Relaxed structures: Y4Ti4Si3Ge

In Y4Ti4Si3Ge, every Si atom was replaced by Ga, Sn or Pb. Each began in the structure of Y4Ti4Si3Ge, and the atoms and the lattice relaxed within its symmetry.

Y4Ti4Si3Ge (I4mm), relaxed in PBEsol:
{"group": "I4mm", "cell": {"a": 5.653, "c": 15.06}, "sites": [["Ge", "2a", 0, 0, 0.8712], ["Si", "2a", 0, 0, 0.3683], ["Si", "4b", 0, 0.5, 0.1311], ["Ti", "8c", 0.2494, 0.2494, 0.2491], ["Y", "2a", 0, 0, 0.0788], ["Y", "2a", 0, 0, 0.5779], ["Y", "4b", 0, 0.5, 0.4227]]}

Y4Ti4Si3Ge (I4mm), relaxed in HSE03:
{"group": "I4mm", "cell": {"a": 5.722, "c": 15.081}, "sites": [["Ge", "2a", 0, 0, 0.8699], ["Si", "2a", 0, 0, 0.3669], ["Si", "4b", 0, 0.5, 0.1326], ["Ti", "8c", 0.2491, 0.2491, 0.2488], ["Y", "2a", 0, 0, 0.079], ["Y", "2a", 0, 0, 0.578], ["Y", "4b", 0, 0.5, 0.4228]]}

Y4Ti4Si3Ge (I4mm), relaxed in HSE06:
{"group": "I4mm", "cell": {"a": 5.726, "c": 15.034}, "sites": [["Ge", "2a", 0, 0, 0.8698], ["Si", "2a", 0, 0, 0.3669], ["Si", "4b", 0, 0.5, 0.1328], ["Ti", "8c", 0.249, 0.249, 0.2487], ["Y", "2a", 0, 0, 0.0788], ["Y", "2a", 0, 0, 0.5778], ["Y", "4b", 0, 0.5, 0.4233]]}

Y4Ti4Ga3Ge (I4mm), spin-polarized, relaxed in r2SCAN (doubtful):
{"group": "I4mm", "cell": {"a": 5.755, "c": 15.678}, "sites": [["Ga", "2a", 0, 0, 0.372], ["Ga", "4b", 0, 0.5, 0.1282], ["Ge", "2a", 0, 0, 0.8705], ["Ti", "8c", 0.2497, 0.2497, 0.2502], ["Y", "2a", 0, 0, 0.0789], ["Y", "2a", 0, 0, 0.5789], ["Y", "4b", 0, 0.5, 0.4212]]}

Y4Ti4Ga3Ge (I4mm), spin-polarized, relaxed in HSE03 (doubtful):
{"group": "I4mm", "cell": {"a": 5.75, "c": 15.742}, "sites": [["Ga", "2a", 0, 0, 0.3711], ["Ga", "4b", 0, 0.5, 0.1288], ["Ge", "2a", 0, 0, 0.87], ["Ti", "8c", 0.2497, 0.2497, 0.7503], ["Y", "2a", 0, 0, 0.079], ["Y", "2a", 0, 0, 0.5793], ["Y", "4b", 0, 0.5, 0.4209]]}

Y4Ti4Ga3Ge (I4mm), spin-polarized, relaxed in HSE06 (doubtful):
{"group": "I4mm", "cell": {"a": 5.744, "c": 15.751}, "sites": [["Ga", "2a", 0, 0, 0.3709], ["Ga", "4b", 0, 0.5, 0.1288], ["Ge", "2a", 0, 0, 0.8701], ["Ti", "8c", 0.2496, 0.2496, 0.7503], ["Y", "2a", 0, 0, 0.0792], ["Y", "2a", 0, 0, 0.5796], ["Y", "4b", 0, 0.5, 0.4207]]}

Y4Ti4Sn3Ge (I4mm), spin-polarized, relaxed in r2SCAN (doubtful):
{"group": "I4mm", "cell": {"a": 5.948, "c": 15.899}, "sites": [["Ge", "2a", 0, 0, 0.8723], ["Sn", "2a", 0, 0, 0.372], ["Sn", "4b", 0, 0.5, 0.127], ["Ti", "8c", 0.2407, 0.2407, 0.7524], ["Y", "2a", 0, 0, 0.0726], ["Y", "2a", 0, 0, 0.5766], ["Y", "4b", 0, 0.5, 0.4215]]}

Y4Ti4Sn3Ge (I4mm), spin-polarized, relaxed in HSE03 (doubtful):
{"group": "I4mm", "cell": {"a": 5.937, "c": 15.882}, "sites": [["Ge", "2a", 0, 0, 0.872], ["Sn", "2a", 0, 0, 0.3731], ["Sn", "4b", 0, 0.5, 0.1266], ["Ti", "8c", 0.2427, 0.2427, 0.7523], ["Y", "2a", 0, 0, 0.0733], ["Y", "2a", 0, 0, 0.5775], ["Y", "4b", 0, 0.5, 0.4209]]}

Y4Ti4Sn3Ge (I4mm), spin-polarized, relaxed in HSE06 (doubtful):
{"group": "I4mm", "cell": {"a": 5.932, "c": 15.882}, "sites": [["Ge", "2a", 0, 0, 0.8718], ["Sn", "2a", 0, 0, 0.3734], ["Sn", "4b", 0, 0.5, 0.1265], ["Ti", "8c", 0.2434, 0.2434, 0.7522], ["Y", "2a", 0, 0, 0.0734], ["Y", "2a", 0, 0, 0.5776], ["Y", "4b", 0, 0.5, 0.4209]]}

Y4Ti4Pb3Ge (I4mm), spin-polarized, relaxed in HSE03 (doubtful):
{"group": "I4mm", "cell": {"a": 5.977, "c": 16.008}, "sites": [["Ge", "2a", 0, 0, 0.8723], ["Pb", "2a", 0, 0, 0.3755], ["Pb", "4b", 0, 0.5, 0.1248], ["Ti", "8c", 0.2418, 0.2418, 0.753], ["Y", "2a", 0, 0, 0.0722], ["Y", "2a", 0, 0, 0.5784], ["Y", "4b", 0, 0.5, 0.42]]}

Y4Ti4Pb3Ge (I4mm), spin-polarized, relaxed in HSE06 (doubtful):
{"group": "I4mm", "cell": {"a": 5.971, "c": 16.004}, "sites": [["Ge", "2a", 0, 0, 0.8721], ["Pb", "2a", 0, 0, 0.3756], ["Pb", "4b", 0, 0.5, 0.1248], ["Ti", "8c", 0.2423, 0.2423, 0.7529], ["Y", "2a", 0, 0, 0.0724], ["Y", "2a", 0, 0, 0.5784], ["Y", "4b", 0, 0.5, 0.4201]]}

Y4Ti4Ga3Ge (I4mm), held on the lattice of Y4Ti4Si3Ge, relaxed in PBEsol:
{"group": "I4mm", "cell": {"a": 5.653, "c": 15.06}, "sites": [["Ga", "2a", 0, 0, 0.3723], ["Ga", "4b", 0, 0.5, 0.1283], ["Ge", "2a", 0, 0, 0.8713], ["Ti", "8c", 0.2498, 0.2498, 0.2497], ["Y", "2a", 0, 0, 0.0778], ["Y", "2a", 0, 0, 0.5778], ["Y", "4b", 0, 0.5, 0.4227]]}

Y4Ti4Ga3Ge (I4mm), held on the lattice of Y4Ti4Si3Ge, relaxed in r2SCAN:
{"group": "I4mm", "cell": {"a": 5.721, "c": 15.172}, "sites": [["Ga", "2a", 0, 0, 0.3722], ["Ga", "4b", 0, 0.5, 0.1286], ["Ge", "2a", 0, 0, 0.871], ["Ti", "8c", 0.2497, 0.2497, 0.2496], ["Y", "2a", 0, 0, 0.0783], ["Y", "2a", 0, 0, 0.5784], ["Y", "4b", 0, 0.5, 0.4222]]}

Y4Ti4Ga3Ge (I4mm), held on the lattice of Y4Ti4Si3Ge, relaxed in HSE03:
{"group": "I4mm", "cell": {"a": 5.722, "c": 15.09}, "sites": [["Ga", "2a", 0, 0, 0.3715], ["Ga", "4b", 0, 0.5, 0.1294], ["Ge", "2a", 0, 0, 0.8702], ["Ti", "8c", 0.2498, 0.2498, 0.2497], ["Y", "2a", 0, 0, 0.0779], ["Y", "2a", 0, 0, 0.578], ["Y", "4b", 0, 0.5, 0.4225]]}

Y4Ti4Ga3Ge (I4mm), held on the lattice of Y4Ti4Si3Ge, relaxed in HSE06:
{"group": "I4mm", "cell": {"a": 5.726, "c": 15.032}, "sites": [["Ga", "2a", 0, 0, 0.3714], ["Ga", "4b", 0, 0.5, 0.1295], ["Ge", "2a", 0, 0, 0.8703], ["Ti", "8c", 0.2499, 0.2499, 0.2496], ["Y", "2a", 0, 0, 0.078], ["Y", "2a", 0, 0, 0.578], ["Y", "4b", 0, 0.5, 0.4225]]}
